Crystal record: ZrNbMoRu3 (Pm)

ZrNbMoRu3 was built from TaNbMoRu3 (Pm; itself made from NbRu by substitution) by replacing Ta by Zr.

r2SCAN: meta-GGA DFT (VASP), gave the structure
PBEsol: plane-wave DFT (VASP), relaxed for itself
MACE-MPA-0: machine-learned potential, relaxed for itself

Computing times, on virtual CPUs of a shared Intel Xeon server
Method | k-points | One run
r2SCAN (VASP) | 8×12×6 | not given
r2SCAN (GPAW) | 8×12×6 | 5.7 min on 8 CPUs
PBEsol (VASP) | 8×12×6 | not given
LAK (VASP) | 8×12×6 | not given
MACE-MPA-0 | n/a | under 1 s on 1 CPU
One run is the wall time to compute the 6-atom cell from scratch, at fixed geometry with those k-points, plus any analysis of its bands, orbitals and charges, which differs between methods.

The density of states is a broadened average over interpolated bands, and can be 20% or more from the value at the Fermi level itself.

Monoclinic, Pm (No. 6), with a = 4.541 Å, b = 3.101 Å, c = 6.952 Å, β = 103.4°
Nb 1a (0.966, 0, 0.021)
Mo 1a (0.700, 0, 0.311)
Ru 1b (0.456, 1/2, 0.995), 1b (0.837, 1/2, 0.665), 1b (0.204, 1/2, 0.344)
Zr 1a (0.337, 0, 0.664)

Property | r2SCAN | PBEsol | MACE-MPA-0
Formation energy (eV/atom) | −0.256 | −0.199 | −0.180
Volume per atom (Å³) | 15.88 | 15.52 | 16.11
Bulk modulus (GPa) | n/a | n/a | 219
Density of states at E_F (states/eV per atom) | 0.64 | 0.71 | n/a

It has no band gap in r2SCAN, and the states at the Fermi level are mainly Ru d and Mo d.

At 0 K, MACE-MPA-0 finds no imaginary vibration in a supercell of 48 atoms.